Relaxed structures: Sn2S3Se

One point defect at a time was put into strained Sn2S3Se: Se vacancy; S interstitial. The perfect cell has 24 atoms. Its lattice was held, and the atoms relaxed.

A neutral Se vacancy in Sn2S3Se (P3m1), under +1% of biaxial strain in the (0001) plane, 24-atom cell, relaxed in PBE+D3(BJ) (GPAW):
23
Lattice="-7.4921 0 0 3.746 6.4883 0 0 0 -11.6464" pbc="T T T"
S -3.749 2.125 -11.628
S -0.003 2.084 -11.604
S -1.886 5.354 -11.639
S 1.88 5.354 -11.639
Sn -5.621 3.194 -10.169
Sn -1.878 3.194 -10.169
Sn -3.749 6.441 -10.151
Sn -0.003 6.441 -10.191
S -5.6 1.033 -8.723
S -1.899 1.033 -8.723
S -3.749 4.298 -8.726
S -0.003 4.285 -8.734
S -0.003 2.145 -5.959
S -3.749 2.539 -5.887
S -1.837 5.484 -5.878
S 1.83 5.484 -5.878
Sn -5.464 1.181 -4.682
Sn -2.035 1.181 -4.682
Sn -0.003 4.336 -4.435
Sn -3.749 4.594 -3.932
Se -3.749 0.02 -2.862
Se -1.732 2.988 -2.81
Se 1.725 2.988 -2.81

A neutral S interstitial in Sn2S3Se (P3m1), under +1% of biaxial strain in the (0001) plane, 24-atom cell, relaxed in PBE+D3(BJ) (GPAW):
25
Lattice="-7.4921 0 0 3.746 6.4883 0 0 0 -11.6464" pbc="T T T"
S -3.936 2.004 -11.487
S -0.064 2.19 -11.494
S -2.126 5.295 -11.518
Sn -2.047 3.115 -10.118
Sn 3.639 6.459 -10.079
Sn 1.742 3.092 -9.958
Sn -0.266 6.303 -10.019
S -2.046 0.913 -8.708
S -3.925 4.282 -8.672
S -0.216 4.156 -8.569
S -5.774 0.949 -8.538
S -3.53 2.239 -5.951
S 0.141 2.251 -5.945
S -1.688 5.402 -5.949
S 2.064 5.471 -5.899
Sn -5.419 1.153 -4.593
Sn -1.671 1.138 -4.444
Sn -3.551 4.39 -4.449
Sn 0.184 4.383 -4.445
Se -7.175 0.119 -2.916
Se -3.593 0.083 -2.896
Se -5.421 3.296 -2.878
Se -1.697 3.289 -2.826
S 2.269 6.414 -0.548
S 1.028 4.88 -0.113
